Crystal record: NbRuIrMo (Pmmm)

This crystal was modelled from NbRuIrCo (Pmmm) by replacing Co by Mo.

Method
We optimised the atoms and lattice with plane-wave r2SCAN in our DFT code, keeping the symmetry. For comparison we relaxed it with the hybrid HSE06 (our DFT code).

Computing times, on virtual CPUs of a shared AMD EPYC server
Method | k-points | One run
r2SCAN (our DFT code) | 9×9×9 | 26 s on 1 CPU
SCAN (VASP) | 9×9×9 | not given
mBEEF (VASP) | 9×9×9 | not given
HSEsol (our DFT code) | 7×7×7 | 38 s on 2 CPUs
HSE06 (our DFT code) | 7×7×7 | 40 s on 2 CPUs
One run is the wall time to compute the 4-atom cell from scratch, at fixed geometry with those k-points, plus any analysis of its bands, orbitals and charges, which differs between methods.

A machine-learned potential finds that this structure, once disturbed, distorts and gains at least 10 meV per atom. The plasma energy is the unscreened one, from the bands' slopes on the Fermi surface, which was sampled on a fine grid of its own, and not on the k-mesh. It is not the plasmon's energy, which is shifted by transitions between bands. Among metals that have been measured, Drude fits to optical data mostly come within 10% of such values for simple and noble metals. They are up to about 40% lower for transition metals and their compounds, and lower still for strongly correlated ones. The mean over directions is a root mean square. Spin-orbit coupling can matter with Ir: in tests on metals with 5d elements, it lowered the plasma energy by 5% typically and 17% at most. The product ρλ of resistivity and mean free path follows from the Fermi surface alone, which was sampled on a fine grid of its own, and not on the k-mesh. It assumes one mean free path λ for all electrons, and gives neither ρ nor λ by itself. The smaller it is, the less resistivity a thin film's or wire's surfaces add. As a guide to real films it is rough: among metals that have been measured, fits to resistivity against thickness match it for some, and are larger for most, at times tenfold. The mean over directions is a harmonic one. Spin-orbit coupling can matter with Ir: in tests on W and Pt, it raised ρλ by 10 to 25%. HSE06 tends to make a metal's bands too wide and its moments too large, so a GGA is often nearer to measurement.

Properties
Property | r2SCAN | HSE06
Formation energy (eV/atom) | −0.249 | −0.281
Volume per atom (Å³) | 15.21 | 14.97
Drude plasma energy (mean over directions), in eV | 7.79 | n/a
Resistivity times mean free path, ρλ (mean over directions), in 10⁻¹⁶ Ω m² | 5.24 | n/a

It has no band gap in r2SCAN. It has none in HSEsol or HSE06 either.

Stability
At 0 K, PBEsol in our DFT code finds no imaginary vibration at the zone centre, though the machine-learned potential MACE-MPA-0 finds it unstable, with imaginary vibration in a supercell of 32 atoms (down to 33i cm⁻¹).

Structure
The crystal is orthorhombic, Pmmm (No. 47), with a = 3.819 Å, b = 3.975 Å, c = 4.006 Å. Its sites are Mo 1g (0, 1/2, 1/2); Nb 1a (0, 0, 0); Ru 1d (1/2, 0, 1/2); Ir 1f (1/2, 1/2, 0).